Relaxed structures: SnZnO2

In SnZnO2, every Sn atom was replaced by Ge or Pb. Each began in the structure of SnZnO2, and the atoms and the lattice relaxed within its symmetry.

SnZnO2 (P4/nmm), unstable to distortion according to a learned potential, relaxed in rev-vdW-DF2 (VASP):
{"group": "P4/nmm", "origin": 2, "cell": {"a": 3.942, "c": 8.796}, "sites": [["O", "2a", 0.25, 0.75, 0], ["O", "2b", 0.25, 0.75, 0.5], ["Sn", "2c", 0.25, 0.25, 0.6282], ["Zn", "2c", 0.25, 0.25, 0.954]]}

GeZnO2 (P4/nmm), unstable to distortion according to a learned potential, relaxed in rev-vdW-DF2 (VASP):
{"group": "P4/nmm", "origin": 2, "cell": {"a": 3.843, "c": 8.124}, "sites": [["Ge", "2c", 0.25, 0.25, 0.6136], ["O", "2a", 0.25, 0.75, 0], ["O", "2b", 0.25, 0.75, 0.5], ["Zn", "2c", 0.25, 0.25, 0.9341]]}

PbZnO2 (P4/nmm), relaxed in rev-vdW-DF2 (VASP):
{"group": "P4/nmm", "origin": 2, "cell": {"a": 4.013, "c": 9.007}, "sites": [["O", "2a", 0.25, 0.75, 0], ["O", "2b", 0.25, 0.75, 0.5], ["Pb", "2c", 0.25, 0.25, 0.6329], ["Zn", "2c", 0.25, 0.25, 0.971]]}

GeZnO2 (P4/nmm), held on the lattice of SnZnO2, relaxed in rev-vdW-DF2 (VASP):
{"group": "P4/nmm", "origin": 2, "cell": {"a": 3.942, "c": 8.798}, "sites": [["Ge", "2c", 0.25, 0.25, 0.6054], ["O", "2a", 0.25, 0.75, 0], ["O", "2b", 0.25, 0.75, 0.5], ["Zn", "2c", 0.25, 0.25, 0.9511]]}
